Relaxed structures from a DFT study of interstitial Zn in HfSiO4 (I41/amd)

They can include metastable forms and reference structures, such as a clean host or a free molecule. Learned potentials proposed many of the starting structures, and made any amorphous part.

A periodic cell (Hf42O168Si42Zn, charge -2), relaxed in r2SCAN:
253
Lattice="-13.1625 0 5.9708 -6.5812 -13.1625 0 3.2906 3.2906 14.927" pbc="T T T"
O -4.507 -8.238 0.327
Si -3.296 -4.937 0.75
O -6.567 -12.73 1.141
O -6.586 -10.307 1.158
O -9.883 -12.738 1.827
O -3.316 -6.158 1.816
O -3.287 -3.721 1.826
Si -6.583 -11.53 2.234
Si -6.573 -4.948 2.234
Hf -3.288 -1.65 2.24
O -7.799 -8.236 2.646
O -5.373 -8.233 2.638
O -5.384 -1.632 2.64
O -1.23 -1.569 2.587
O -11.94 -11.534 3.322
O -7.798 -11.532 3.311
O -5.362 -4.955 3.316
O -7.791 -4.948 3.307
Hf -9.857 -11.539 3.742
Si -6.583 -8.238 3.726
Hf -9.863 -4.953 3.735
Hf -3.289 -4.933 3.744
Si -6.586 -1.656 3.734
O -9.864 -9.464 4.142
O -9.865 -7.038 4.142
O -3.311 -7.001 4.139
O -3.439 -2.865 4.138
O -9.88 -2.88 4.167
O -3.281 -0.445 4.152
O -13.162 -9.466 4.805
O -6.603 -9.45 4.805
O -13.164 -7.037 4.809
O -6.577 -7.021 4.802
O -6.593 -2.879 4.804
O -0.03 -0.468 4.821
O -6.587 -0.438 4.811
Hf -13.155 -11.536 5.226
Hf -6.547 -11.53 5.226
Si -9.863 -8.251 5.224
Hf -13.165 -4.954 5.238
Hf -6.57 -4.948 5.213
Si -3.312 -1.666 5.236
Si -9.884 -1.66 5.251
O -17.663 -11.52 5.625
O -15.231 -11.529 5.633
O -11.083 -11.533 5.639
O -8.653 -11.534 5.644
O -11.085 -4.986 5.621
O -8.645 -4.99 5.605
O -2.109 -4.998 5.631
O -4.525 -4.958 5.651
O -11.084 -8.253 6.295
O -15.231 -8.237 6.303
O -8.649 -8.243 6.303
O -4.504 -8.249 6.291
O -11.104 -1.662 6.322
O -8.653 -1.656 6.305
O -4.541 -1.658 6.312
O -2.154 -1.561 6.386
Si -16.451 -11.541 6.712
Si -9.867 -11.531 6.723
Hf -13.154 -8.243 6.711
Hf -6.573 -8.247 6.71
Si -9.86 -4.983 6.68
Si -3.303 -4.975 6.726
Hf -13.171 -1.656 6.749
Hf -6.6 -1.657 6.732
O -13.148 -10.309 7.121
O -6.609 -10.298 7.145
O -13.143 -6.176 7.109
O -6.565 -6.172 7.122
O -13.188 -3.752 7.122
O -6.581 -3.738 7.124
O -6.568 0.425 7.124
O 0.026 0.435 7.135
O -9.847 -3.757 7.716
O -16.453 -10.302 7.773
O -9.867 -10.307 7.796
O -9.853 -6.19 7.768
O -3.297 -6.188 7.806
O -3.291 -3.745 7.796
O -9.882 0.418 7.789
O -3.32 0.434 7.823
Si -13.151 -11.522 8.203
Hf -3.279 -8.322 8.179
Hf -16.45 -8.214 8.205
Hf -9.86 -8.249 8.214
Si -13.169 -4.971 8.199
Si -6.553 -4.956 8.197
Hf -3.31 -1.653 8.221
Si 0.001 1.645 8.217
Hf -9.885 -1.707 8.289
O -14.365 -8.216 8.62
O -11.935 -8.209 8.605
O -7.787 -8.231 8.624
O -5.354 -8.25 8.617
O -12.015 -1.727 8.639
O -7.788 -1.649 8.612
O -5.376 -1.643 8.647
O -1.242 -1.657 8.657
O -14.406 -5.031 9.242
O -18.528 -11.522 9.275
O -14.377 -11.504 9.259
O -11.943 -11.508 9.289
O -7.762 -4.977 9.276
O -11.953 -4.934 9.273
O -5.347 -4.941 9.285
O -1.226 1.625 9.29
O 1.195 1.663 9.322
Hf -9.818 -4.954 9.629
Hf -16.449 -11.453 9.666
Si -13.142 -8.176 9.7
Si -6.567 -8.234 9.7
Hf -3.283 -4.962 9.694
Si -0.014 -1.667 9.712
Si -6.603 -1.638 9.722
Hf -3.295 1.628 9.711
Si -13.254 -1.772 9.769
O -16.471 -9.391 10.048
O -9.785 -2.979 9.979
O -9.86 -0.421 10.037
O -9.867 -9.465 10.122
O -9.853 -7.044 10.103
O -3.284 -7.014 10.125
O -3.298 -2.884 10.129
O -3.298 -0.44 10.129
O -14.045 -2.884 10.68
O -13.094 -9.396 10.773
O -6.582 -9.445 10.786
O -13.145 -6.968 10.781
O -6.555 -7.018 10.781
O -6.569 -2.859 10.796
O -6.623 -0.407 10.79
O 0.003 -0.448 10.797
Zn -11.313 -2.823 11.075
Hf -13.173 -11.46 11.19
Si -16.451 -8.225 11.182
Si -9.861 -8.241 11.195
Si -3.285 -8.23 11.191
Hf -6.567 -4.932 11.192
Hf -13.205 -4.812 11.171
Si -3.294 -1.663 11.198
Hf 0.003 1.634 11.192
O -17.696 -11.338 11.587
O -15.158 -11.155 11.562
O -11.041 -4.985 11.623
O -8.605 -4.98 11.617
O -4.5 -4.95 11.611
O -2.066 -4.951 11.617
O -4.499 1.642 11.613
O -2.069 1.632 11.614
O 2.065 1.643 11.633
Si -9.701 -0.579 11.658
O -15.228 -8.226 12.252
O -11.066 -8.221 12.287
O -8.643 -8.239 12.274
O -4.5 -8.243 12.276
O -2.076 -1.662 12.279
O -8.596 -1.593 12.345
O -4.502 -1.642 12.284
O -10.972 -1.37 12.438
Hf -13.216 -1.645 12.646
Si -9.801 1.472 12.608
Hf -13.153 -8.192 12.667
Hf -6.574 -8.233 12.684
Si -9.815 -4.961 12.693
Si -3.286 -4.948 12.689
Hf -0.005 -1.658 12.696
Hf -6.583 -1.637 12.716
Si -3.287 1.637 12.69
O -13.101 -10.263 13.123
O -6.591 -10.307 13.099
O -6.564 -6.162 13.108
O -13.162 -6.143 13.104
O -13.223 -3.71 13.11
O -6.566 -3.721 13.113
O -0.008 0.417 13.101
O -6.614 0.459 13.109
O -16.427 -10.376 13.743
O -9.862 -10.309 13.77
O -9.834 -6.167 13.785
O -3.287 -6.165 13.768
O -9.858 -3.731 13.765
O -3.289 -3.73 13.766
O -3.285 0.421 13.77
O -9.856 0.461 14.006
Hf -9.868 -8.239 14.181
Hf -3.285 -8.247 14.181
Si -13.169 -4.936 14.178
Si -6.572 -4.942 14.183
Hf -3.288 -1.651 14.177
Si -0.006 1.636 14.176
Si -6.57 1.675 14.19
Hf -9.867 -1.646 14.289
O -14.372 -8.234 14.588
O -11.933 -8.206 14.602
O -7.794 -8.234 14.593
O -5.363 -8.241 14.593
O -11.951 -1.699 14.633
O -7.782 -1.664 14.649
O -5.351 -1.636 14.612
O -1.22 -1.645 14.594
O 1.211 1.634 15.241
O -14.373 -4.947 15.274
O -11.944 -4.931 15.253
O -7.788 -4.941 15.265
O -5.359 -4.944 15.264
O -5.346 1.635 15.264
O -1.221 1.639 15.256
O -7.762 1.675 15.3
Si -13.158 -8.229 15.669
Si -6.579 -8.235 15.673
Hf -9.869 -4.957 15.67
Hf -3.287 -4.948 15.672
Si -6.558 -1.652 15.7
Hf -9.866 1.647 15.687
Hf -3.288 1.638 15.681
O -16.447 -9.441 16.078
O -9.872 -9.449 16.084
O -9.862 -7.019 16.096
O -9.871 -2.9 16.128
O -3.286 -2.871 16.079
O -3.279 -0.437 16.087
O -9.874 -0.456 16.18
O -13.148 -9.442 16.758
O -13.164 -7.016 16.753
O -6.575 -7.019 16.75
O -13.177 -2.877 16.777
O -6.556 -2.876 16.768
O -6.567 -0.438 16.78
Si -9.865 -8.239 17.17
Hf -6.576 -4.952 17.17
Hf -13.163 -4.947 17.169
Si -9.873 -1.688 17.213
Hf -6.584 1.641 17.179
O -11.088 -4.961 17.578
O -8.651 -4.958 17.581
O -8.648 1.64 17.605
O -4.515 1.637 17.586
O -15.232 -8.242 18.244
O -11.083 -8.24 18.245
O -11.092 -1.696 18.281
O -8.648 -1.695 18.272
Hf -13.158 -8.241 18.658
Si -9.871 -4.959 18.656
Si -9.873 1.628 18.673
O -13.155 -6.167 19.073
O -13.162 -3.734 19.078
O -6.588 2.848 19.086
O -9.872 0.401 19.736
O -9.871 2.85 19.744
Si -13.158 -4.952 20.153
O -11.953 -1.663 20.572

A periodic cell (Hf42O168Si42Zn, charge -4), relaxed in r2SCAN:
253
Lattice="-13.1625 0 5.9708 -6.5812 -13.1625 0 3.2906 3.2906 14.927" pbc="T T T"
O -4.484 -8.225 0.332
Si -3.26 -4.937 0.728
O -6.587 -12.732 1.152
O -6.586 -10.296 1.163
O -9.906 -12.73 1.815
O -3.277 -6.16 1.796
O -3.269 -3.719 1.802
Si -6.597 -11.517 2.231
Hf -3.289 -1.642 2.221
Si -6.558 -4.952 2.253
O -1.21 -1.63 2.619
O -7.776 -8.221 2.656
O -5.349 -8.243 2.651
O -5.338 -1.693 2.675
O -11.967 -11.529 3.341
O -7.814 -11.516 3.305
O -7.775 -4.934 3.318
O -5.35 -4.945 3.339
Hf -9.902 -11.515 3.709
Si -6.56 -8.223 3.737
Hf -9.829 -4.929 3.736
Hf -3.278 -4.936 3.719
Si -6.556 -1.668 3.748
O -9.84 -9.444 4.143
O -9.82 -7.007 4.146
O -3.306 -7.038 4.096
O -3.295 -2.836 4.114
O -3.27 -0.416 4.136
O -9.852 -2.872 4.164
O -13.101 -9.436 4.841
O -6.579 -9.447 4.803
O -13.11 -6.999 4.831
O -6.547 -7.006 4.814
O -6.545 -2.873 4.843
O -6.578 -0.442 4.813
O -0.01 -0.418 4.789
Hf -13.171 -11.523 5.22
Hf -6.595 -11.507 5.22
Si -9.826 -8.226 5.221
Hf -13.125 -4.93 5.204
Si -9.855 -1.645 5.224
Si -3.297 -1.637 5.212
Hf -6.47 -4.939 5.268
O -2.097 -4.943 5.393
O -17.693 -11.514 5.645
O -11.086 -11.524 5.636
O -8.656 -11.523 5.628
O -11.043 -4.938 5.633
O -8.599 -4.934 5.647
O -15.233 -11.514 5.656
O -4.421 -4.915 5.671
O -4.515 -8.251 6.271
O -15.211 -8.225 6.293
O -11.047 -8.223 6.291
O -8.616 -8.227 6.306
O -11.076 -1.651 6.299
O -2.087 -1.677 6.298
O -8.644 -1.649 6.314
O -4.519 -1.585 6.282
Si -16.465 -11.516 6.702
Si -9.868 -11.524 6.709
Hf -13.13 -8.228 6.711
Hf -6.533 -8.224 6.74
Si -9.823 -4.937 6.711
Hf -13.153 -1.632 6.686
Hf -6.572 -1.641 6.726
Si -3.102 -4.865 6.799
O -13.149 -10.301 7.135
O -6.588 -10.299 7.128
O -13.105 -6.143 7.093
O -6.549 -6.144 7.149
O -13.11 -3.703 7.083
O -6.586 0.426 7.113
O -0.016 0.434 7.124
O -6.571 -3.708 7.167
O -16.459 -10.304 7.792
O -9.854 -10.3 7.774
O -9.837 -6.154 7.79
O -3.451 -6.168 7.834
O -9.85 -3.72 7.792
O -3.643 -3.634 7.838
O -9.889 0.424 7.782
O -3.276 0.43 7.795
Si -13.153 -11.526 8.199
Hf -16.428 -8.229 8.199
Hf -9.842 -8.231 8.208
Si -13.116 -4.922 8.152
Si -6.572 -4.932 8.234
Hf -9.872 -1.653 8.203
Hf -3.324 -1.658 8.225
Si 0.017 1.647 8.207
O -14.354 -8.206 8.591
O -11.923 -8.222 8.566
O -7.764 -8.211 8.638
O -5.328 -8.242 8.611
O -1.224 -1.681 8.622
O -11.945 -1.63 8.595
O -7.81 -1.64 8.639
O -5.389 -1.575 8.635
O -14.347 -4.922 9.185
O -11.908 -4.916 9.239
O -14.386 -11.552 9.253
O -11.93 -11.551 9.262
O -18.543 -11.521 9.282
O -7.811 -4.942 9.289
O -1.2 1.647 9.286
O 1.248 1.639 9.265
O -5.409 -4.939 9.362
Hf -16.466 -11.534 9.682
Hf -9.869 -11.507 9.699
Si -13.126 -8.224 9.667
Si -6.53 -8.223 9.709
Hf -9.857 -4.96 9.711
Hf -3.349 -4.935 9.745
Si 0.008 -1.662 9.69
Si -13.161 -1.626 9.67
Si -6.595 -1.645 9.719
O -16.418 -9.46 10.119
O -9.87 -9.447 10.059
O -9.919 -7.024 10.108
O -9.862 -2.878 10.123
O -3.303 -2.851 10.142
O -9.909 -0.458 10.081
O -3.291 -0.42 10.133
O -3.291 -7 10.152
O -13.136 -9.477 10.674
O -13.099 -6.998 10.71
O -13.144 -2.848 10.724
O -6.511 -9.464 10.753
O -6.518 -6.994 10.772
O -6.578 -2.861 10.785
O -6.592 -0.439 10.811
O 0.006 -0.427 10.757
Hf -13.158 -4.943 11.086
Si -9.854 -8.26 11.193
Si -16.453 -8.223 11.184
Si -3.298 -8.232 11.208
Hf -6.583 -4.932 11.223
Si -9.862 -1.649 11.189
Si -3.283 -1.636 11.21
Hf -6.626 1.633 11.179
Hf 0.024 1.653 11.182
O -8.741 1.498 11.504
O -17.705 -11.514 11.618
O -11.089 -4.936 11.608
O -8.657 -4.949 11.615
O -4.499 -4.921 11.638
O -2.064 -4.927 11.622
O -2.065 1.646 11.598
O -4.5 1.686 11.613
O 2.097 1.65 11.588
O -8.536 -8.24 12.074
O -11.077 -8.368 12.241
O -15.252 -8.158 12.268
O -4.517 -8.235 12.288
O -2.059 -1.652 12.275
O -11.08 -1.634 12.264
O -8.645 -1.616 12.27
O -4.496 -1.641 12.293
Hf -13.172 -8.353 12.716
Hf -6.647 -8.226 12.709
Si -9.874 -4.928 12.7
Si -3.263 -4.931 12.699
Hf 0.021 -1.667 12.662
Hf -13.159 -1.641 12.659
Hf -6.56 -1.544 12.729
Si -9.872 1.64 12.665
Si -3.275 1.636 12.691
O -13.642 -10.401 12.828
O -13.434 -6.03 12.943
O -13.199 -3.648 13.04
O -6.567 -10.321 13.085
O -6.567 -6.12 13.102
O -6.564 -3.676 13.115
O 0.022 0.414 13.085
O -6.451 0.53 13.142
O -16.423 -10.293 13.731
Si -14.219 -4.754 13.716
O -3.25 0.385 13.737
O -9.823 -10.367 13.82
O -9.915 -6.148 13.776
O -3.281 -6.148 13.777
O -9.834 -3.692 13.754
O -3.27 -3.718 13.783
O -9.845 0.438 13.765
Hf -16.339 -8.181 14.198
Hf -3.316 -8.224 14.17
Si -6.56 -4.902 14.182
Hf -9.861 -1.642 14.179
Hf -3.263 -1.648 14.19
Si 0.011 1.63 14.165
Si -6.462 1.933 14.168
O -12.253 -9.526 14.332
Zn -12.031 -6.421 14.265
Hf -10.354 -8.363 14.403
O -7.838 -8.24 14.544
O -14.27 -8.18 14.625
O -5.377 -8.222 14.618
O -1.188 -1.651 14.58
O -11.937 -1.623 14.58
O -7.773 -1.602 14.592
O -5.336 -1.64 14.621
O 1.238 1.643 15.235
O -14.395 -4.9 15.335
O -7.76 -4.906 15.27
O -5.336 -4.93 15.259
O -5.321 1.46 15.32
O -1.186 1.603 15.263
O -7.72 1.777 15.256
O -11.842 -4.927 15.403
Si -12.777 -8.305 15.613
Si -6.654 -8.225 15.64
Hf -9.798 1.677 15.638
Hf -9.855 -4.925 15.742
Hf -3.266 -4.942 15.675
Si -6.564 -1.627 15.685
Hf -3.281 1.609 15.685
O -16.435 -9.434 16.082
O -3.261 -2.88 16.105
O -9.829 -2.831 16.087
O -3.232 -0.461 16.088
O -9.834 -0.403 16.081
O -9.8 -9.537 16.2
O -9.742 -6.974 16.159
O -6.61 -7.013 16.745
O -6.558 -2.862 16.748
O -13.119 -9.455 16.817
O -13.197 -7.049 16.802
O -13.135 -2.85 16.763
O -6.598 -0.444 16.789
Hf -13.106 -4.998 17.094
Hf -6.543 1.667 17.147
Si -9.913 -8.23 17.169
Hf -6.558 -4.938 17.155
Si -9.837 -1.617 17.161
O -8.602 -4.896 17.619
O -8.631 1.646 17.565
O -4.485 1.589 17.617
O -11.046 -4.923 17.663
O -11.056 -1.627 18.236
O -15.264 -8.249 18.273
O -11.08 -8.208 18.303
O -8.63 -1.64 18.252
Hf -13.18 -8.216 18.605
Si -9.852 1.651 18.633
Si -9.817 -4.93 18.694
O -13.151 -6.158 19.089
O -13.139 -3.706 19.082
O -6.57 2.864 19.094
O -9.848 0.434 19.711
O -9.861 2.856 19.73
Si -13.141 -4.933 20.139
O -11.907 -1.641 20.556

A periodic cell (Hf42O168Si42Zn, charge -3, atomic moments summing to 0.7 μB), relaxed in r2SCAN:
253
Lattice="-13.1625 0 5.9708 -6.5812 -13.1625 0 3.2906 3.2906 14.927" pbc="T T T"
O -4.491 -8.231 0.326
Si -3.266 -4.935 0.73
O -6.594 -12.727 1.148
O -6.595 -10.296 1.16
O -9.904 -12.729 1.818
O -3.282 -6.159 1.796
O -3.277 -3.715 1.803
Si -6.595 -11.515 2.231
Hf -3.287 -1.642 2.225
Si -6.563 -4.951 2.255
O -5.357 -8.242 2.647
O -1.211 -1.628 2.622
O -7.783 -8.219 2.656
O -5.348 -1.665 2.668
O -11.942 -11.535 3.347
O -7.809 -11.516 3.308
O -7.78 -4.933 3.32
O -5.355 -4.945 3.34
Hf -9.881 -11.515 3.722
Si -6.566 -8.222 3.737
Hf -9.832 -4.927 3.74
Hf -3.282 -4.936 3.721
Si -6.561 -1.661 3.75
O -9.845 -9.442 4.146
O -9.832 -7.006 4.148
O -3.319 -7.036 4.096
O -3.303 -2.835 4.114
O -3.268 -0.416 4.141
O -9.855 -2.864 4.16
O -13.103 -9.439 4.842
O -6.584 -9.446 4.805
O -13.112 -6.997 4.834
O -6.552 -7.007 4.817
O -6.545 -2.869 4.84
O -6.582 -0.435 4.815
O -0.011 -0.418 4.794
Hf -13.171 -11.522 5.232
Hf -6.591 -11.509 5.223
Si -9.838 -8.224 5.223
Hf -13.129 -4.924 5.207
Si -9.856 -1.639 5.222
Si -3.299 -1.638 5.215
Hf -6.471 -4.937 5.268
O -2.092 -4.95 5.398
O -17.693 -11.512 5.639
O -15.236 -11.512 5.647
O -11.086 -11.521 5.643
O -8.656 -11.519 5.634
O -11.046 -4.933 5.634
O -8.603 -4.931 5.648
O -4.419 -4.916 5.67
O -4.524 -8.253 6.279
O -15.217 -8.229 6.287
O -11.056 -8.223 6.297
O -8.627 -8.225 6.307
O -2.088 -1.679 6.3
O -11.078 -1.643 6.296
O -8.646 -1.644 6.312
O -4.52 -1.586 6.287
Si -16.467 -11.515 6.7
Si -9.868 -11.521 6.717
Hf -13.138 -8.224 6.713
Hf -6.553 -8.223 6.736
Si -9.827 -4.934 6.713
Hf -13.155 -1.63 6.688
Hf -6.573 -1.643 6.727
Si -3.097 -4.879 6.8
O -13.153 -10.3 7.137
O -6.59 -10.298 7.129
O -13.111 -6.141 7.095
O -13.113 -3.701 7.086
O -6.587 0.429 7.117
O -0.014 0.434 7.127
O -6.558 -6.146 7.151
O -6.57 -3.709 7.166
O -16.459 -10.303 7.789
O -9.858 -10.297 7.785
O -9.844 -6.151 7.794
O -3.474 -6.173 7.832
O -9.854 -3.717 7.794
O -3.62 -3.641 7.839
O -9.887 0.426 7.781
O -3.276 0.433 7.8
Si -13.156 -11.524 8.204
Si -6.569 -11.514 8.209
Hf -16.439 -8.228 8.195
Hf -9.854 -8.226 8.208
Hf -3.241 -8.183 8.218
Si -13.121 -4.92 8.155
Si -6.578 -4.933 8.234
Hf -3.324 -1.658 8.226
Hf -9.872 -1.649 8.203
O -14.364 -8.205 8.591
O -11.932 -8.219 8.577
O -7.785 -8.212 8.636
O -5.354 -8.244 8.621
O -1.226 -1.682 8.622
O -11.945 -1.623 8.595
O -7.811 -1.64 8.638
O -5.39 -1.581 8.637
O -14.351 -4.92 9.189
O -11.914 -4.918 9.244
O -18.541 -11.52 9.28
O -14.387 -11.547 9.26
O -11.935 -11.544 9.271
O -7.815 -4.936 9.292
O -1.204 1.65 9.289
O 1.24 1.648 9.273
O -5.416 -4.942 9.365
Hf -16.466 -11.531 9.683
Hf -9.869 -11.511 9.701
Si -13.14 -8.22 9.668
Si -6.56 -8.223 9.713
Hf -9.861 -4.95 9.71
Hf -3.356 -4.934 9.745
Si 0.005 -1.661 9.691
Si -13.16 -1.622 9.672
Si -6.597 -1.645 9.72
O -16.434 -9.458 10.115
O -9.877 -9.445 10.079
O -9.915 -7.017 10.116
O -3.307 -7.001 10.147
O -9.866 -2.873 10.123
O -3.307 -2.853 10.145
O -9.903 -0.451 10.088
O -3.295 -0.42 10.133
O -13.151 -9.466 10.689
O -13.116 -7.003 10.725
O -13.142 -2.847 10.725
O -6.553 -9.454 10.771
O -6.56 -7.001 10.785
O -6.583 -2.86 10.79
O -6.596 -0.438 10.812
O 0.004 -0.427 10.76
Hf -13.155 -4.934 11.088
Si -16.47 -8.223 11.179
Si -9.871 -8.249 11.196
Si -3.306 -8.228 11.205
Hf -6.591 -4.927 11.225
Si -9.866 -1.646 11.191
Si -3.289 -1.635 11.212
Hf -6.622 1.629 11.18
Hf 0.019 1.649 11.185
O -15.31 -11.634 11.519
O -17.702 -11.516 11.615
O -11.094 -4.928 11.607
O -8.664 -4.948 11.624
O -4.509 -4.924 11.639
O -2.071 -4.932 11.621
O -2.067 1.638 11.598
O -4.504 1.68 11.618
O 2.091 1.657 11.591
O -8.603 -8.238 12.165
O -11.101 -8.331 12.255
O -15.264 -8.164 12.26
O -4.525 -8.233 12.286
O -11.083 -1.636 12.268
O -8.65 -1.618 12.274
O -4.502 -1.637 12.295
O -2.065 -1.647 12.277
Hf -13.199 -8.337 12.689
Hf -6.647 -8.225 12.706
Si -9.885 -4.923 12.702
Si -3.271 -4.932 12.698
Hf 0.015 -1.661 12.668
Hf -13.162 -1.646 12.664
Hf -6.565 -1.555 12.73
Si -9.875 1.642 12.667
Si -3.275 1.625 12.688
O -13.573 -10.384 12.849
O -13.379 -6.054 12.975
O -13.212 -3.66 13.034
O -6.579 -10.313 13.091
O -6.581 -6.126 13.108
O -6.572 -3.681 13.117
O 0.015 0.421 13.088
O -6.473 0.522 13.144
O -16.434 -10.293 13.734
Si -14.207 -4.782 13.722
O -3.256 0.391 13.75
O -9.821 -10.363 13.806
O -9.943 -6.158 13.771
O -3.291 -6.149 13.776
O -9.84 -3.701 13.767
O -3.276 -3.719 13.781
O -9.849 0.44 13.766
Hf -3.319 -8.222 14.17
Si -6.568 -4.906 14.185
Hf -3.27 -1.65 14.19
Hf -9.866 -1.638 14.18
Si 0.005 1.636 14.169
Si -6.469 1.903 14.176
Hf -10.204 -8.355 14.323
O -12.228 -9.451 14.4
Zn -12.008 -6.445 14.353
O -14.327 -8.189 14.602
O -7.865 -8.239 14.57
O -5.401 -8.221 14.604
O -11.939 -1.628 14.583
O -7.779 -1.604 14.595
O -5.342 -1.639 14.622
O -1.194 -1.649 14.581
O 1.231 1.646 15.239
O -14.393 -4.906 15.341
O -7.772 -4.914 15.271
O -5.344 -4.928 15.262
O -5.318 1.467 15.312
O -1.196 1.619 15.264
O -7.724 1.783 15.26
O -11.841 -4.901 15.413
Si -12.91 -8.309 15.565
Si -6.656 -8.224 15.65
Hf -9.812 1.68 15.64
Hf -3.274 -4.94 15.673
Si -6.569 -1.626 15.687
Hf -3.284 1.607 15.692
Hf -9.857 -4.899 15.759
O -16.45 -9.432 16.081
O -3.266 -2.876 16.102
O -9.83 -2.822 16.094
O -3.238 -0.455 16.093
O -9.84 -0.396 16.083
O -9.869 -9.494 16.17
O -9.783 -6.986 16.152
O -6.61 -7.01 16.748
O -13.101 -9.438 16.804
O -13.188 -7.059 16.772
O -6.566 -2.859 16.751
O -13.144 -2.848 16.767
O -6.599 -0.436 16.786
Hf -13.113 -4.979 17.099
Si -9.87 -8.222 17.192
Hf -6.56 -4.934 17.159
Si -9.841 -1.606 17.167
Hf -6.549 1.663 17.151
O -8.61 -4.902 17.619
O -4.487 1.6 17.612
O -8.636 1.656 17.565
O -11.049 -4.919 17.668
O -11.062 -1.623 18.239
O -15.264 -8.244 18.264
O -11.068 -8.201 18.287
O -8.633 -1.63 18.256
Hf -13.174 -8.215 18.602
Si -9.856 1.656 18.635
Si -9.822 -4.928 18.7
O -13.153 -6.157 19.072
O -13.147 -3.706 19.079
O -6.57 2.866 19.082
O -9.851 0.44 19.714
O -9.866 2.862 19.729
Si -13.147 -4.936 20.133
O -11.913 -1.639 20.557
